Relaxed structures: Nb3Sn

In Nb3Sn, one Nb atom in 24 was replaced by Ge or La. All runs used one cell of 32 atoms, in which the atoms and the lattice relaxed.

Ge substituting for Nb in Nb3Sn (Pm-3n), 1 in 24, relaxed in r2SCAN:
{"group": "I-4m2", "cell": {"a": 10.62, "c": 10.575}, "sites": [["Ge", "2d", 0, 0.5, 0.75], ["Nb", "2a", 0, 0, 0], ["Nb", "2b", 0, 0, 0.5], ["Nb", "2c", 0, 0.5, 0.25], ["Nb", "4e", 0, 0, 0.2511], ["Nb", "4f", 0, 0.5, 0.5006], ["Nb", "16j", 0.1254, 0.251, 0.1243], ["Nb", "16j", 0.1259, 0.2491, 0.6242], ["Sn", "8i", 0, 0.2432, 0.8778], ["Sn", "8i", 0, 0.25, 0.3748]]}

Ge substituting for Nb in Nb3Sn (Pm-3n), 1 in 24, relaxed in PBEsol:
{"group": "I-4m2", "cell": {"a": 10.527, "c": 10.496}, "sites": [["Ge", "2d", 0, 0.5, 0.75], ["Nb", "2a", 0, 0, 0], ["Nb", "2b", 0, 0, 0.5], ["Nb", "2c", 0, 0.5, 0.25], ["Nb", "4e", 0, 0, 0.2507], ["Nb", "4f", 0, 0.5, 0.0001], ["Nb", "16j", 0.1253, 0.2507, 0.1242], ["Nb", "16j", 0.1256, 0.2494, 0.6244], ["Sn", "8i", 0, 0.2438, 0.8777], ["Sn", "8i", 0, 0.25, 0.3747]]}

Ge substituting for Nb in Nb3Sn (Pm-3n), 1 in 24, relaxed in r2SCAN+rVV10:
{"group": "I-4m2", "cell": {"a": 10.591, "c": 10.543}, "sites": [["Ge", "2d", 0, 0.5, 0.75], ["Nb", "2a", 0, 0, 0], ["Nb", "2b", 0, 0, 0.5], ["Nb", "2c", 0, 0.5, 0.25], ["Nb", "4e", 0, 0, 0.2511], ["Nb", "4f", 0, 0.5, 0.5006], ["Nb", "16j", 0.1256, 0.2509, 0.1244], ["Nb", "16j", 0.126, 0.2492, 0.6241], ["Sn", "8i", 0, 0.2434, 0.8778], ["Sn", "8i", 0, 0.25, 0.3747]]}

Ge substituting for Nb in Nb3Sn (Pm-3n), 1 in 24, relaxed in HSE06:
{"group": "I-4m2", "cell": {"a": 10.583, "c": 10.53}, "sites": [["Ge", "2d", 0, 0.5, 0.75], ["Nb", "2a", 0, 0, 0], ["Nb", "2b", 0, 0, 0.5], ["Nb", "2c", 0, 0.5, 0.25], ["Nb", "4e", 0, 0, 0.2512], ["Nb", "4f", 0, 0.5, 0.5003], ["Nb", "16j", 0.1255, 0.2512, 0.1244], ["Nb", "16j", 0.1262, 0.2491, 0.6237], ["Sn", "8i", 0, 0.2426, 0.8781], ["Sn", "8i", 0, 0.2498, 0.3748]]}

La substituting for Nb in Nb3Sn (Pm-3n), 1 in 24, relaxed in r2SCAN:
{"group": "I-4m2", "cell": {"a": 10.737, "c": 10.602}, "sites": [["La", "2d", 0, 0.5, 0.75], ["Nb", "2a", 0, 0, 0], ["Nb", "2b", 0, 0, 0.5], ["Nb", "2c", 0, 0.5, 0.25], ["Nb", "4e", 0, 0, 0.2541], ["Nb", "4f", 0, 0.5, 0.0062], ["Nb", "16j", 0.125, 0.2516, 0.1261], ["Nb", "16j", 0.1289, 0.2439, 0.6195], ["Sn", "8i", 0, 0.239, 0.8765], ["Sn", "8i", 0, 0.2502, 0.3733]]}

La substituting for Nb in Nb3Sn (Pm-3n), 1 in 24, relaxed in PBEsol:
{"group": "I-4m2", "cell": {"a": 10.637, "c": 10.507}, "sites": [["La", "2d", 0, 0.5, 0.75], ["Nb", "2a", 0, 0, 0], ["Nb", "2b", 0, 0, 0.5], ["Nb", "2c", 0, 0.5, 0.25], ["Nb", "4e", 0, 0, 0.2535], ["Nb", "4f", 0, 0.5, 0.0063], ["Nb", "16j", 0.1253, 0.2512, 0.1258], ["Nb", "16j", 0.129, 0.2451, 0.6206], ["Sn", "8i", 0, 0.2396, 0.8769], ["Sn", "8i", 0, 0.2498, 0.3736]]}

La substituting for Nb in Nb3Sn (Pm-3n), 1 in 24, relaxed in r2SCAN+rVV10:
{"group": "I-4m2", "cell": {"a": 10.706, "c": 10.566}, "sites": [["La", "2d", 0, 0.5, 0.75], ["Nb", "2a", 0, 0, 0], ["Nb", "2b", 0, 0, 0.5], ["Nb", "2c", 0, 0.5, 0.25], ["Nb", "4e", 0, 0, 0.2544], ["Nb", "4f", 0, 0.5, 0.0057], ["Nb", "16j", 0.1249, 0.2515, 0.126], ["Nb", "16j", 0.1292, 0.2442, 0.6197], ["Sn", "8i", 0, 0.2391, 0.8764], ["Sn", "8i", 0, 0.2502, 0.3735]]}

La substituting for Nb in Nb3Sn (Pm-3n), 1 in 24, relaxed in HSE06:
{"group": "I-4m2", "cell": {"a": 10.704, "c": 10.557}, "sites": [["La", "2d", 0, 0.5, 0.75], ["Nb", "2a", 0, 0, 0], ["Nb", "2b", 0, 0, 0.5], ["Nb", "2c", 0, 0.5, 0.25], ["Nb", "4e", 0, 0, 0.2548], ["Nb", "4f", 0, 0.5, 0.0053], ["Nb", "16j", 0.1248, 0.2522, 0.1267], ["Nb", "16j", 0.1296, 0.2424, 0.617], ["Sn", "8i", 0, 0.2385, 0.8758], ["Sn", "8i", 0, 0.251, 0.3726]]}
